Relaxed structures: SrPbTi2O6

In SrPbTi2O6, every Pb atom was replaced by Ca, Sn or Ba. Each began in the structure of SrPbTi2O6, and the atoms and the lattice relaxed within its symmetry.

SrPbTi2O6 (Amm2), unstable to distortion according to a learned potential, relaxed in PBE (VASP):
{"group": "Amm2", "cell": {"a": 7.861, "b": 5.633, "c": 5.718}, "sites": [["O", "2a", 0, 0, 0.5377], ["O", "2b", 0.5, 0, 0.5462], ["O", "8f", 0.2438, 0.2497, 0.7886], ["Pb", "2b", 0.5, 0, 0.9724], ["Sr", "2a", 0, 0, 0.0048], ["Ti", "4c", 0.2473, 0, 0.4992]]}

SrPbTi2O6 (Amm2), unstable to distortion according to a learned potential, relaxed in revPBE (SIESTA):
{"group": "Amm2", "cell": {"a": 7.898, "b": 5.682, "c": 5.773}, "sites": [["O", "2a", 0, 0, 0.5383], ["O", "2b", 0.5, 0, 0.5447], ["O", "8f", 0.2437, 0.2484, 0.2887], ["Pb", "2b", 0.5, 0, 0.979], ["Sr", "2a", 0, 0, 0.0045], ["Ti", "4c", 0.2473, 0, 0.4963]]}

SrCaTi2O6 (Amm2), unstable to distortion according to a learned potential, relaxed in PBE (VASP):
{"group": "Amm2", "cell": {"a": 7.789, "b": 5.55, "c": 5.62}, "sites": [["Ca", "2b", 0.5, 0, 0.9727], ["O", "2a", 0, 0, 0.5336], ["O", "2b", 0.5, 0, 0.5449], ["O", "8f", 0.2548, 0.2472, 0.7864], ["Sr", "2a", 0, 0, 0.0079], ["Ti", "4c", 0.2529, 0, 0.5046]]}

SrCaTi2O6 (Amm2), unstable to distortion according to a learned potential, relaxed in revPBE (SIESTA):
{"group": "Amm2", "cell": {"a": 7.827, "b": 5.59, "c": 5.661}, "sites": [["Ca", "2b", 0.5, 0, 0.9774], ["O", "2a", 0, 0, 0.5336], ["O", "2b", 0.5, 0, 0.5451], ["O", "8f", 0.2549, 0.2485, 0.7863], ["Sr", "2a", 0, 0, 0.0081], ["Ti", "4c", 0.253, 0, 0.5024]]}

SrSnTi2O6 (Amm2), unstable to distortion according to a learned potential, relaxed in PBE (VASP):
{"group": "Amm2", "cell": {"a": 7.811, "b": 5.632, "c": 5.793}, "sites": [["O", "2a", 0, 0, 0.5409], ["O", "2b", 0.5, 0, 0.5587], ["O", "8f", 0.2448, 0.2471, 0.7955], ["Sn", "2b", 0.5, 0, 0.9375], ["Sr", "2a", 0, 0, 0.0026], ["Ti", "4c", 0.2471, 0, 0.4961]]}

SrSnTi2O6 (Amm2), unstable to distortion according to a learned potential, relaxed in revPBE (SIESTA):
{"group": "Amm2", "cell": {"a": 7.845, "b": 5.682, "c": 5.86}, "sites": [["O", "2a", 0, 0, 0.5418], ["O", "2b", 0.5, 0, 0.5575], ["O", "8f", 0.2445, 0.2491, 0.7958], ["Sn", "2b", 0.5, 0, 0.9422], ["Sr", "2a", 0, 0, 0.0024], ["Ti", "4c", 0.2471, 0, 0.4934]]}

SrBaTi2O6 (Amm2), relaxed in revPBE (SIESTA):
{"group": "Amm2", "cell": {"a": 7.94, "b": 5.742, "c": 5.792}, "sites": [["Ba", "2b", 0.5, 0, 0.0113], ["O", "2a", 0, 0, 0.5397], ["O", "2b", 0.5, 0, 0.5299], ["O", "8f", 0.242, 0.2443, 0.2848], ["Sr", "2a", 0, 0, 0.0031], ["Ti", "4c", 0.2451, 0, 0.4953]]}
